Relaxed structures: TaW3Si8

One point defect at a time was put into TaW3Si8: Si vacancy (site 2 of 4); H interstitial. The perfect cell has 36 atoms. Its lattice was held, and the atoms relaxed.

A neutral Si vacancy (site 2 of 4) in TaW3Si8 (C2/m), 36-atom cell, relaxed in PBE (VASP):
35
Lattice="4.2908 -4.8608 -0.0143 -4.2908 -4.8608 0.0143 3.6399 0 -12.0378" pbc="T T T"
Ta -0.651 -4.861 -12.007
Si 1.197 -6.469 -10.974
Si 5.51 -4.861 -11.017
Si 1.197 -3.253 -10.974
Si 3.041 -8.095 -9.999
Si 3.02 -4.861 -10.026
Si 3.041 -1.627 -9.999
W 4.875 -6.483 -9.004
W 0.578 -4.861 -8.967
W 4.875 -3.239 -9.004
Si 2.422 -6.483 -8.011
Si 6.707 -4.861 -8.024
Si 2.422 -3.239 -8.011
Si -0.016 -6.489 -6.997
Si 4.278 -4.861 -7.016
Si -0.016 -3.232 -6.997
W 1.82 -8.106 -6.029
W 1.833 -4.861 -6.022
W 1.82 -1.615 -6.029
Si 3.667 -6.485 -5.015
Si -0.632 -4.861 -5.011
Si 3.667 -3.236 -5.015
Si 1.214 -6.473 -4.023
Si 1.214 -3.249 -4.023
Si -3.033 -4.861 -3.949
W -1.216 -6.527 -3.086
W -1.216 -3.194 -3.086
W 3.044 -4.861 -3.03
Si 0.619 -8.099 -2.043
Si 0.503 -4.861 -2.043
Si 0.619 -1.623 -2.043
Si 2.442 -6.536 -1.069
Si 2.442 -3.185 -1.069
Ta -0.014 -6.471 0
Ta -0.014 -3.25 0

A neutral H interstitial in TaW3Si8 (C2/m), 36-atom cell, relaxed in PBE (VASP):
37
Lattice="4.2908 -4.8608 -0.0143 -4.2908 -4.8608 0.0143 3.6399 0 -12.0378" pbc="T T T"
Si 1.22 -6.477 -11.002
Si 1.22 -3.244 -11.002
Si 5.585 -4.861 -10.903
Si 3.087 -8.085 -10.001
Si 3.059 -4.861 -10.001
Si 3.087 -1.637 -10.001
W 4.902 -6.481 -8.999
W 0.611 -4.861 -8.984
W 4.902 -3.24 -8.999
Si 2.445 -6.481 -8.014
Si -1.839 -4.861 -7.996
Si 2.445 -3.24 -8.014
Si 0.01 -6.481 -7.016
Si 4.299 -4.861 -7.032
Si 0.01 -3.241 -7.016
W 1.841 -8.102 -6.029
W 1.841 -4.861 -6.028
W 1.841 -1.62 -6.029
Si 3.673 -6.477 -5.039
Si -0.619 -4.861 -5.034
Si 3.673 -3.245 -5.039
Si 1.24 -6.5 -4.058
Si 1.24 -3.222 -4.058
Si -3.055 -4.861 -4.025
W -1.217 -6.481 -3.056
W 3.063 -4.861 -3.069
W -1.217 -3.241 -3.056
Si 0.592 -4.861 -2.173
Si 0.611 -8.106 -2.046
Si 0.611 -1.615 -2.046
Si 2.477 -6.509 -1.062
Si 2.477 -3.213 -1.062
Si -1.842 -4.861 -1.032
H 0.938 -4.861 -0.392
Ta 0.022 -6.488 -0.007
Ta -4.275 -4.861 0.009
Ta 0.022 -3.234 -0.007
